Crystal record: Ag5Au3 (P2/m)

This crystal was built from Ag5Cu3 (P2/m) by replacing Cu by Au.

We optimised the atoms and lattice with plane-wave r2SCAN, keeping the symmetry. For comparison we relaxed it with the hybrid HSE06, PBEsol and the machine-learned potential MACE-MPA-0.

Computing times, on virtual CPUs of a shared AMD EPYC server
Method | k-points | One run
r2SCAN | 6×13×6 | 2.3 min on 1 CPU
PBEsol | 6×13×6 | 76 s on 1 CPU
r2SCAN+rVV10 | 6×13×6 | 37 s on 2 CPUs
HSE06 | 5×11×5 | 55 s on 8 CPUs
HSE03 | 5×11×5 | 48 s on 8 CPUs
MACE-MPA-0 | n/a | under 1 s on 1 CPU
One run is the wall time to compute the 8-atom cell from scratch, at fixed geometry with those k-points, plus any analysis of its bands, orbitals and charges, which differs between methods.

HSE06 tends to make a metal's bands too wide and its moments too large, so a GGA is often nearer to measurement. The density of states is a broadened average over interpolated bands, and can be 20% or more from the value at the Fermi level itself.

Property | r2SCAN | HSE06 | PBEsol | MACE-MPA-0
Formation energy (eV/atom) | −0.053 | −0.044 | −0.041 | −0.038
Volume per atom (Å³) | 17.36 | 17.60 | 16.76 | 17.97
Bulk modulus (GPa) | 120 | 108 | 139 | 96
Density of states at E_F (states/eV per atom) | 0.25 | 0.21 | 0.26 | n/a
Shear modulus (GPa) | 29 | n/a | 35 | 26
Debye temperature from elasticity (K) | 191 | n/a | 208 | 180
Highest phonon at Γ (cm⁻¹) | n/a | 152 | 168 | 141

It has no band gap in r2SCAN. It has none in HSE06 or HSE03 either.

At 0 K, PBEsol finds no imaginary vibration at the zone centre.

The crystal is monoclinic (P2/m). Its primitive cell in JSON:
{"lattice_angstrom": [[7.1157, 0.0, 0.5262], [0.0, 2.8843, 0.0], [-2.819, 0.0, 6.5599]], "species": ["Au", "Au", "Au", "Ag", "Ag", "Ag", "Ag", "Ag"], "fractional": [[0.0, 0.0, 0.0], [0.128, 0.5, 0.3735], [0.872, 0.5, 0.6265], [0.5, 0.0, 0.5], [0.2501, 0.0, 0.7462], [0.7499, 0.0, 0.2538], [0.3764, 0.5, 0.1214], [0.6236, 0.5, 0.8786]]}